Magnetic moments of Nd6Mn4Pt12Pd (I4/mmm)

The starting structure is that of La6Pd13Zn4 (Im-3m), with La replaced by Nd, Zn replaced by Mn, and the Pd on one of its sites replaced by Pt.

Method
VASP relaxed the atoms and the lattice in PBE, with PBE PAW potentials (Mn_pv, Pd, Nd_3, Pt), a 520 eV cutoff, Gaussian smearing of 0.1 eV and 4×4×4 k-points along the computed cell's own vectors. The spins are collinear and spin–orbit coupling is left out, so no moment has an orbital part. An atom's moment is the part within a sphere round it, so the atoms' moments needn't add up to the cell's. In a test, such moments on V to Ni lay typically 0.2 to 0.4 μB from measured ordered moments. In a test, a search of spin orders like the one below ended with antiparallel spins for three in four known antiferromagnets, and with parallel ones for seven in eight ferromagnets.

Computing times, on virtual CPUs of a shared Intel Xeon server
Method | k-points | Work | Runs | Total CPU time
PBE (VASP) | 4×4×4 | 1 cell of 23 atoms, relaxed | 6 | 7.3 h
A total includes any relaxation, mostly from another method's geometry, and further runs for band edges, spin states, other properties or references, whose cells and meshes can differ.

The relaxed crystal lies within 0.1 Å of the higher symmetry Im-3m. In a test of crystals so near a higher symmetry, about one in twenty had stopped over 1 meV per atom short of its minimum. The 4f electrons of Nd are frozen in the core, as in Nd³⁺, so no computed moment includes theirs. By Hund's rules the free ion has 3.27 μB, from spin and orbit together, and a crystal's field can lower that. The PBE formation energy is against the pure elements, each relaxed by the same method, and has no fitted corrections. In a test on known compounds, such values lay typically 0.05 eV per atom from measured enthalpies, and over 0.18 in one case of ten. It doesn't show whether the crystal is stable against other compounds.

Structure
The crystal is tetragonal (I4/mmm). Its 23-atom cell in fractional coordinates:
a, b, c = 8.419, 8.419, 8.419 Å; α, β, γ = 109.31°, 109.55°, 109.55°
Mn 0 0 0.5
Mn 0 0.5 0
Mn 0.5 0 0
Mn 0.5 0.5 0.5
Pd 0 0 0
Nd 0.6972 0.6972 0
Nd 0.3028 0 0.3028
Nd 0 0.3016 0.3016
Nd 0.3028 0.3028 0
Nd 0.6972 0 0.6972
Nd 0 0.6984 0.6984
Pt 0.3232 0.3228 0.6461
Pt 0.6768 0.9996 0.3228
Pt 0 0.6756 0.3244
Pt 0.6768 0.3228 0.9996
Pt 0.3232 0.6461 0.3228
Pt 0 0.3244 0.6756
Pt 0.3232 0.6772 0.0004
Pt 0.3232 0.0004 0.6772
Pt 0.6489 0.3244 0.3244
Pt 0.6768 0.6772 0.3539
Pt 0.6768 0.3539 0.6772
Pt 0.3511 0.6756 0.6756

Spin moments in μB, without the 4f electrons of Nd, in the same order of atoms:
PBE: 3.80 3.80 −3.80 −3.80 0.00 0.00 0.00 0.00 0.00 0.00 0.00 0.00 0.00 0.08 0.00 0.00 0.08 0.00 0.00 −0.08 0.00 0.00 −0.08

Results
Net spin moment of the 23-atom cell, without the 4f electrons of Nd: PBE gives 0.00 μB
Formation energy: PBE gives −0.812 eV/atom
Volume: PBE gives 19.97 Å³ per atom

In PBE the state given has antiparallel spins that cancel, and no gap or one of under 0.1 eV. Its spins started with sizes of 4 μB on Mn. The crystal was first relaxed from a start with parallel spins, and two other patterns of signs were then tried at that geometry. The lower lay 46 meV per atom of Mn below the first state, so it was relaxed in its turn and is the one given. The first had parallel spins, with a net moment of 17.59 μB for this cell. An order that wasn't tried may lie lower. The relaxation kept the symmetry of the atoms and their starting spins. Any distortions of under 0.02 Å were then averaged out. The crystal started in the space group Im-3m and ended in I4/mmm. That change may belong to this one state at 0 K, and need not be seen in a sample.